Relaxed structures: BaCaGe

In BaCaGe, a fraction x of the Ca atoms was replaced by Mg. Every composition used one cell of 12 atoms with 4 of these sites, and the atoms and the lattice relaxed.

BaCaGe (Pnma), relaxed in HSE06 (VASP):
{"group": "Pnma", "cell": {"a": 8.59, "b": 5.105, "c": 9.23}, "sites": [["Ba", "4c", 0.0266, 0.25, 0.8226], ["Ca", "4c", 0.1422, 0.25, 0.4258], ["Ge", "4c", 0.2204, 0.75, 0.6072]]}

BaCaGe (Pnma), relaxed in PBEsol (VASP):
{"group": "Pnma", "cell": {"a": 8.486, "b": 5.027, "c": 9.029}, "sites": [["Ba", "4c", 0.0284, 0.25, 0.8246], ["Ca", "4c", 0.1419, 0.25, 0.4247], ["Ge", "4c", 0.2183, 0.75, 0.6089]]}

Ba4Ca3MgGe4 (Pm), relaxed in PBEsol (VASP):
{"group": "Pm", "cell": {"a": 8.383, "b": 4.939, "c": 8.959, "beta": 90.94}, "sites": [["Ba", "1a", 0.4846, 0, 0.6869], ["Ba", "1a", 0.9625, 0, 0.8237], ["Ba", "1b", 0.024, 0.5, 0.1625], ["Ba", "1b", 0.5206, 0.5, 0.3192], ["Ca", "1a", 0.36, 0, 0.0706], ["Ca", "1a", 0.8587, 0, 0.425], ["Ca", "1b", 0.1473, 0.5, 0.5752], ["Ge", "1a", 0.22, 0, 0.3872], ["Ge", "1a", 0.7165, 0, 0.1022], ["Ge", "1b", 0.2916, 0.5, 0.8916], ["Ge", "1b", 0.7788, 0.5, 0.6207], ["Mg", "1b", 0.6355, 0.5, 0.9353]]}

Ba4Ca3MgGe4 (Pm), relaxed in r2SCAN (VASP):
{"group": "Pm", "cell": {"a": 8.489, "b": 4.997, "c": 9.091, "beta": 91.09}, "sites": [["Ba", "1a", 0.4866, 0, 0.688], ["Ba", "1a", 0.9625, 0, 0.822], ["Ba", "1b", 0.0236, 0.5, 0.164], ["Ba", "1b", 0.5187, 0.5, 0.3193], ["Ca", "1a", 0.3608, 0, 0.0704], ["Ca", "1a", 0.8594, 0, 0.424], ["Ca", "1b", 0.1477, 0.5, 0.5758], ["Ge", "1a", 0.2201, 0, 0.3888], ["Ge", "1a", 0.7164, 0, 0.1], ["Ge", "1b", 0.2921, 0.5, 0.8937], ["Ge", "1b", 0.7801, 0.5, 0.6166], ["Mg", "1b", 0.6321, 0.5, 0.9375]]}

Ba2CaMgGe2 (Pmc21), relaxed in PBEsol (VASP):
{"group": "Pmc2_1", "cell": {"a": 4.864, "b": 8.852, "c": 8.272}, "sites": [["Ba", "2a", 0, 0.0805, 0.5174], ["Ba", "2b", 0.5, 0.4345, 0.4764], ["Ca", "2b", 0.5, 0.1795, 0.8612], ["Ge", "2a", 0, 0.3691, 0.7863], ["Ge", "2b", 0.5, 0.1468, 0.2187], ["Mg", "2a", 0, 0.3162, 0.1401]]}

Ba2CaMgGe2 (Pmc21), relaxed in r2SCAN (VASP):
{"group": "Pmc2_1", "cell": {"a": 4.915, "b": 8.996, "c": 8.373}, "sites": [["Ba", "2a", 0, 0.0799, 0.5159], ["Ba", "2b", 0.5, 0.4361, 0.4777], ["Ca", "2b", 0.5, 0.1793, 0.8621], ["Ge", "2a", 0, 0.3654, 0.7874], ["Ge", "2b", 0.5, 0.1488, 0.2189], ["Mg", "2a", 0, 0.3145, 0.138]]}

Ba4CaMg3Ge4 (Pm), relaxed in PBEsol (VASP):
{"group": "Pm", "cell": {"a": 8.217, "b": 4.819, "c": 8.644, "beta": 91.11}, "sites": [["Ba", "1a", 0.0175, 0, 0.8093], ["Ba", "1a", 0.5192, 0, 0.6713], ["Ba", "1b", 0.4748, 0.5, 0.3295], ["Ba", "1b", 0.9925, 0.5, 0.1849], ["Ca", "1a", 0.6446, 0, 0.0717], ["Ge", "1a", 0.2835, 0, 0.1125], ["Ge", "1a", 0.7971, 0, 0.4003], ["Ge", "1b", 0.2042, 0.5, 0.6083], ["Ge", "1b", 0.7123, 0.5, 0.878], ["Mg", "1a", 0.1391, 0, 0.4355], ["Mg", "1b", 0.3602, 0.5, 0.9313], ["Mg", "1b", 0.855, 0.5, 0.5674]]}

Ba4CaMg3Ge4 (Pm), relaxed in r2SCAN (VASP):
{"group": "Pm", "cell": {"a": 8.299, "b": 4.832, "c": 8.891, "beta": 91.17}, "sites": [["Ba", "1a", 0.0165, 0, 0.8103], ["Ba", "1a", 0.5183, 0, 0.674], ["Ba", "1b", 0.4739, 0.5, 0.3282], ["Ba", "1b", 0.9956, 0.5, 0.1852], ["Ca", "1a", 0.6451, 0, 0.0704], ["Ge", "1a", 0.2846, 0, 0.1069], ["Ge", "1a", 0.7944, 0, 0.4006], ["Ge", "1b", 0.2039, 0.5, 0.6043], ["Ge", "1b", 0.7137, 0.5, 0.8796], ["Mg", "1a", 0.1303, 0, 0.4427], ["Mg", "1b", 0.365, 0.5, 0.9349], ["Mg", "1b", 0.8589, 0.5, 0.5629]]}

BaMgGe (Pnma), relaxed in PBEsol (VASP):
{"group": "Pnma", "cell": {"a": 8.156, "b": 4.784, "c": 8.39}, "sites": [["Ba", "4c", 0.0131, 0.25, 0.8196], ["Ge", "4c", 0.2029, 0.75, 0.6093], ["Mg", "4c", 0.1452, 0.25, 0.4307]]}

BaMgGe (Pnma), relaxed in r2SCAN (VASP):
{"group": "Pnma", "cell": {"a": 8.222, "b": 4.782, "c": 8.662}, "sites": [["Ba", "4c", 0.0131, 0.25, 0.8192], ["Ge", "4c", 0.2042, 0.75, 0.6069], ["Mg", "4c", 0.1389, 0.25, 0.436]]}
